Computed properties of C6H4Te4 (P21/c)

This crystal was modelled from C6H4S4 (P21/c) by replacing S by Te.

How was it computed?
VASP relaxed the cell in HSE06+D3, with PBE PAW potentials (H, C, Te_GW), a 520 eV cutoff, Gaussian smearing of 0.02 eV, 25% exact exchange screened at 0.2 1/Å, and energies, forces and stresses corrected to twice the k-points along each axis by r2SCAN's change. A copy was also relaxed with r2SCAN+D3(BJ) (our DFT code).

Computing times, on virtual CPUs of a shared AMD EPYC server
Method | k-points | One run
HSE06+D3 (VASP) | 1×3×1 | not given
r2SCAN+D3(BJ) (our DFT code) | 2×5×2 | 95 s on 4 CPUs
mBJ (VASP) | 2×5×2 | not given
TASK (VASP) | 2×5×2 | not given
M08-HX (VASP) | 1×3×1 | not given
One run is the wall time to compute the 56-atom cell from scratch, at fixed geometry with those k-points, plus any analysis of its bands, orbitals and charges, which differs between methods. Semilocal runs correct the energies, forces and stresses of HSE06+D3 (VASP) for a coarse k-mesh, and a single run's time leaves them out.

Spin-orbit coupling is left out of the properties listed below, though the crystal holds Te. The formation energy's elemental references include diamond-cubic C. HSE06+D3 (VASP): In tests on layered crystals, this functional mostly had a layer's own lattice within 1%, but put the layers 2 to 3% too far apart. The HSE06+D3 k-mesh is coarse, which can put its gap about 0.1 eV off.

What does the calculation predict?
Method | Band gap (eV) | Formation energy (eV/atom) | Volume per atom (Å³) | Harmonic-mean electron mass (m_e)
HSE06+D3 | 1.02 | n/a | 18.98 | n/a
r2SCAN+D3(BJ) | 0.39 | 0.447 | 18.32 | 0.883

M08-HX typically makes a semiconductor's gap 2.1 eV too wide. The hybrid M08-HX in the program VASP disagrees on the band gap, giving 3.45 eV. The machine-learned potential MACE-MPA-0+D3(BJ) has no result, as it relaxes the parent to another structure.

What is known of its stability?
At 0 K, rVV10 in our DFT code finds a vibration that is very soft or unstable. In r2SCAN+D3(BJ) it is unstable against its elements.

Where are the atoms?
Monoclinic, P21/c (No. 14), with a = 14.572 Å, b = 4.544 Å, c = 20.051 Å, β = 126.8°
H 4e (0.6055, 0.149, 0.2551), 4e (0.3968, 0.061, 0.1557), 4e (0.1038, 0.351, 0.2546), 4e (0.1048, 0.939, 0.3452)
C 4e (0.5574, 0.203, 0.1894), 4e (0.4454, 0.153, 0.1359), 4e (0.5006, 0.431, 0.0297), 4e (0.0561, 0.297, 0.1890), 4e (0.0558, 0.847, 0.3648), 4e (0.0004, 0.069, 0.0296)
Te 4e (0.6515, 0.371, 0.1511), 4e (0.3544, 0.234, 0.0090), 4e (0.1508, 0.130, 0.1511), 4e (0.8538, 0.266, 0.0083)